Tetragonal Mg9Gd2Os4Zn8 from first principles

The starting structure is that of Mg17Ce2Ru4 (I-42m), with Ce replaced by Gd, the Mg on one of its sites replaced by Zn, and Ru replaced by Os.

Method
VASP relaxed the atoms and the lattice in PBE+U, with PBE PAW potentials (Mg, Zn, Gd, Os), a 520 eV cutoff, Gaussian smearing of 0.1 eV, U = 6 eV on Gd f and 4×4×4 k-points along the computed cell's own vectors. The spins are collinear and spin–orbit coupling is left out, so no moment has an orbital part. An atom's moment is the part within a sphere round it, so the atoms' moments needn't add up to the cell's. In a test, a search of spin orders like the one below ended with antiparallel spins for three in four known antiferromagnets, and with parallel ones for seven in eight ferromagnets.

Computing times, on virtual CPUs of a shared server
Method | k-points | Work | Runs | Total CPU time
PBE+U (VASP) | 4×4×4 | 1 cell of 23 atoms, relaxed | 6 | 16 h
A total includes any relaxation, mostly from another method's geometry, and further runs for band edges, spin states, other properties or references, whose cells and meshes can differ.

A machine-learned potential finds that the relaxed structure, once disturbed, distorts and gains about 68 meV per atom or more. The PBE+U formation energy is against the pure elements, each relaxed by the same method, and has no fitted corrections. In a test on known compounds, such values lay typically 0.05 eV per atom from measured enthalpies, and over 0.18 in one case of ten.

Structure
The crystal is tetragonal, I-42m (No. 121), with a = 9.577 Å, c = 10.061 Å. These and the sites are of the conventional cell, and the computed one has 23 atoms.

Element | Site | Position | Spin moment in PBE+U (μB)
Mg | 2a | 0, 0, 0 | 0.01
Mg | 8g | 0.1999, 1/2, 0 | 0.00
Mg | 8i | 0.2061, 0.2061, 0.0621 | 0.00
Zn | 16j | 0.0300, 0.7011, 0.2126 | 0.00
Gd | 4e | 0, 0, 0.3193 | 6.97
Os | 8i | 0.2090, 0.2090, 0.3250 | 0.01

Results
Property | Method and value
Net spin moment of the 23-atom cell | PBE+U gives 15.00 μB
Formation energy | PBE+U gives 0.032 eV/atom
Volume | PBE+U gives 20.06 Å³ per atom

In PBE+U the state given has parallel spins, and no gap or one of under 0.1 eV. Its spins started with sizes of 7 μB on Gd. The crystal was first relaxed from a start with parallel spins, and one other pattern of signs was then tried at that geometry. The first state is the one given. The other had antiparallel spins that cancel, and lay 19 meV per atom of Gd above it. An order that wasn't tried may lie lower. The relaxation kept the symmetry of the atoms and their starting spins. Any distortions of under 0.02 Å were then averaged out.

As the formation energy is positive, the crystal is unstable against its elements in this method.